Relaxed structures: LaTaN2O

In LaTaN2O, every La atom was replaced by Sc, Y or Lu. Each began in the structure of LaTaN2O, and the atoms and the lattice relaxed within its symmetry.

LaTaN2O (Ima2), relaxed in SG4 (VASP):
{"group": "Ima2", "cell": {"a": 7.861, "b": 5.761, "c": 5.731}, "sites": [["La", "4b", 0.25, 0.5123, 0.4983], ["N", "8c", 0.0466, 0.7483, 0.7334], ["O", "4b", 0.25, 0.0855, 0.4825], ["Ta", "4a", 0, 0, 0.5022]]}

LaTaN2O (Ima2), relaxed in r2SCAN (VASP):
{"group": "Ima2", "cell": {"a": 7.907, "b": 5.8, "c": 5.794}, "sites": [["La", "4b", 0.25, 0.5107, 0.5038], ["N", "8c", 0.044, 0.7499, 0.2311], ["O", "4b", 0.25, 0.0821, 0.4761], ["Ta", "4a", 0, 0, 0.5078]]}

ScTaN2O (Ima2), relaxed in SG4 (VASP):
{"group": "Ima2", "cell": {"a": 7.695, "b": 5.363, "c": 5.56}, "sites": [["N", "8c", 0.0798, 0.2442, 0.7345], ["O", "4b", 0.25, 0.6493, 0.5028], ["Sc", "4b", 0.25, 0.049, 0.4821], ["Ta", "4a", 0, 0, 0.9959]]}

ScTaN2O (Ima2), relaxed in r2SCAN (VASP):
{"group": "Ima2", "cell": {"a": 7.755, "b": 5.378, "c": 5.591}, "sites": [["N", "8c", 0.0785, 0.2464, 0.7355], ["O", "4b", 0.25, 0.6488, 0.4971], ["Sc", "4b", 0.25, 0.0491, 0.4858], ["Ta", "4a", 0, 0, 0.9959]]}

YTaN2O (Ima2), relaxed in SG4 (VASP):
{"group": "Ima2", "cell": {"a": 7.76, "b": 5.585, "c": 5.633}, "sites": [["N", "8c", 0.0643, 0.7476, 0.7354], ["O", "4b", 0.25, 0.1186, 0.4909], ["Ta", "4a", 0, 0, 0.4974], ["Y", "4b", 0.25, 0.5293, 0.4908]]}

LuTaN2O (Ima2), relaxed in SG4 (VASP):
{"group": "Ima2", "cell": {"a": 7.749, "b": 5.516, "c": 5.615}, "sites": [["Lu", "4b", 0.25, 0.5364, 0.4853], ["N", "8c", 0.0694, 0.7455, 0.7342], ["O", "4b", 0.25, 0.1285, 0.4987], ["Ta", "4a", 0, 0, 0.4974]]}

LuTaN2O (Ima2), held on the lattice of LaTaN2O, relaxed in PBEsol (VASP):
{"group": "Ima2", "cell": {"a": 7.868, "b": 5.767, "c": 5.739}, "sites": [["Lu", "4b", 0.25, 0.5421, 0.496], ["N", "8c", 0.0679, 0.7481, 0.2312], ["O", "4b", 0.25, 0.1253, 0.4843], ["Ta", "4a", 0, 0, 0.5071]]}

LuTaN2O (Ima2), held on the lattice of LaTaN2O, relaxed in SG4 (VASP):
{"group": "Ima2", "cell": {"a": 7.861, "b": 5.761, "c": 5.731}, "sites": [["Lu", "4b", 0.25, 0.5416, 0.4954], ["N", "8c", 0.0672, 0.7487, 0.2316], ["O", "4b", 0.25, 0.1243, 0.4851], ["Ta", "4a", 0, 0, 0.5061]]}

LuTaN2O (Ima2), held on the lattice of LaTaN2O, relaxed in r2SCAN (VASP):
{"group": "Ima2", "cell": {"a": 7.906, "b": 5.8, "c": 5.794}, "sites": [["Lu", "4b", 0.25, 0.5409, 0.5014], ["N", "8c", 0.067, 0.745, 0.2299], ["O", "4b", 0.25, 0.124, 0.4771], ["Ta", "4a", 0, 0, 0.5115]]}
